Relaxed structures: TaNb2N3

In TaNb2N3, every Nb atom was replaced by V or W. Each began in the structure of TaNb2N3, and the atoms and the lattice relaxed within its symmetry.

TaNb2N3 (R32), relaxed in PBEsol (VASP):
{"group": "R32", "cell": {"a": 5.077, "c": 8.585}, "sites": [["N", "9e", 0, 0.664, 0.5], ["Nb", "6c", 0, 0, 0.3339], ["Ta", "3a", 0, 0, 0]]}

TaNb2N3 (R32), relaxed in LDA (GPAW):
{"group": "R32", "cell": {"a": 5.038, "c": 8.509}, "sites": [["N", "9e", 0, 0.6642, 0.5], ["Nb", "6c", 0, 0, 0.3339], ["Ta", "3a", 0, 0, 0]]}

TaNb2N3 (R32), relaxed in optB88-vdW (CP2K):
{"group": "R32", "cell": {"a": 5.134, "c": 8.685}, "sites": [["N", "9e", 0, 0.6618, 0.5], ["Nb", "6c", 0, 0, 0.3341], ["Ta", "3a", 0, 0, 0]]}

TaV2N3 (R32), relaxed in LDA (GPAW):
{"group": "R32", "cell": {"a": 4.813, "c": 8.074}, "sites": [["N", "9e", 0, 0.6709, 0.5], ["Ta", "3a", 0, 0, 0], ["V", "6c", 0, 0, 0.3355]]}

TaW2N3 (R32), relaxed in PBEsol (VASP):
{"group": "R32", "cell": {"a": 4.982, "c": 8.601}, "sites": [["N", "9e", 0, 0.6673, 0.5], ["Ta", "3a", 0, 0, 0], ["W", "6c", 0, 0, 0.3327]]}

TaW2N3 (R32), relaxed in optB88-vdW (CP2K):
{"group": "R32", "cell": {"a": 5.017, "c": 8.662}, "sites": [["N", "9e", 0, 0.6662, 0.5], ["Ta", "3a", 0, 0, 0], ["W", "6c", 0, 0, 0.3328]]}

TaW2N3 (R32), held on the lattice of TaNb2N3, relaxed in PBEsol (VASP):
{"group": "R32", "cell": {"a": 5.077, "c": 8.584}, "sites": [["N", "9e", 0, 0.6664, 0.5], ["Ta", "3a", 0, 0, 0], ["W", "6c", 0, 0, 0.333]]}

TaW2N3 (R32), held on the lattice of TaNb2N3, relaxed in LDA (GPAW):
{"group": "R32", "cell": {"a": 5.038, "c": 8.508}, "sites": [["N", "9e", 0, 0.6668, 0.5], ["Ta", "3a", 0, 0, 0], ["W", "6c", 0, 0, 0.3329]]}
